Relaxed structures: SnPtS4

One point defect at a time was put into SnPtS4: S-on-Pt antisite; Sn-on-Pt antisite; O interstitial. The perfect cell has 24 atoms. Its lattice was held, and the atoms relaxed.

A neutral S-on-Pt antisite in SnPtS4 (Imma), 24-atom cell, relaxed in PBEsol (VASP):
{"group": "P2/m", "cell": {"a": 7.107, "b": 7.313, "c": 10.1, "beta": 90.0}, "sites": [["Pt", "1a", 0, 0, 0], ["Pt", "1f", 0, 0.5, 0.5], ["Pt", "1h", 0.5, 0.5, 0.5], ["S", "1d", 0.5, 0, 0], ["S", "2m", 0.0055, 0, 0.7645], ["S", "2m", 0.4863, 0, 0.2401], ["S", "2n", 0.0005, 0.5, 0.7365], ["S", "2n", 0.4903, 0.5, 0.264], ["S", "4o", 0.2442, 0.2243, 0.0059], ["S", "4o", 0.2503, 0.2834, 0.5005], ["Sn", "4o", 0.2575, 0.2501, 0.7535]]}

A neutral Sn-on-Pt antisite in SnPtS4 (Imma), 24-atom cell, relaxed in PBEsol (VASP):
{"group": "P2/m", "cell": {"a": 7.107, "b": 7.313, "c": 10.1, "beta": 90.0}, "sites": [["Pt", "1a", 0, 0, 0], ["Pt", "1f", 0, 0.5, 0.5], ["Pt", "1h", 0.5, 0.5, 0.5], ["S", "2m", 0.0034, 0, 0.2357], ["S", "2m", 0.4977, 0, 0.2561], ["S", "2n", 0.0054, 0.5, 0.2649], ["S", "2n", 0.4969, 0.5, 0.2637], ["S", "4o", 0.2329, 0.2333, 0.0012], ["S", "4o", 0.2493, 0.2838, 0.4979], ["Sn", "1d", 0.5, 0, 0], ["Sn", "4o", 0.2488, 0.2504, 0.7489]]}

A neutral O interstitial in SnPtS4 (Imma), 24-atom cell, relaxed in PBEsol (VASP):
25
Lattice="-7.1068 0 0 0 -7.3126 0 0 0 10.1001" pbc="T T T"
S -5.268 -1.783 0.128
S -1.592 -1.847 0.124
Sn -3.418 -0.062 0.082
O -5.14 -6.243 0.619
S -6.989 -3.519 2.442
S -3.466 -3.514 2.453
Pt -5.229 -1.913 2.516
Pt -1.667 -1.944 2.517
S -7.021 -0.349 2.548
S -3.418 -0.369 2.607
S -5.212 -1.983 4.899
S -1.713 -1.993 4.889
Sn -7.012 -3.821 4.953
S -5.216 -5.639 5.13
Sn -7.022 -0.146 5.083
S -1.736 -5.626 5.169
S -3.496 -3.913 7.439
Pt -5.307 -5.459 7.546
Pt -1.745 -5.525 7.545
S -7.1 -3.915 7.488
S -7.056 -7.089 7.626
S -3.554 -7.068 7.646
S -5.556 -5.013 9.834
S -1.77 -5.467 9.931
Sn -3.455 -3.549 9.989
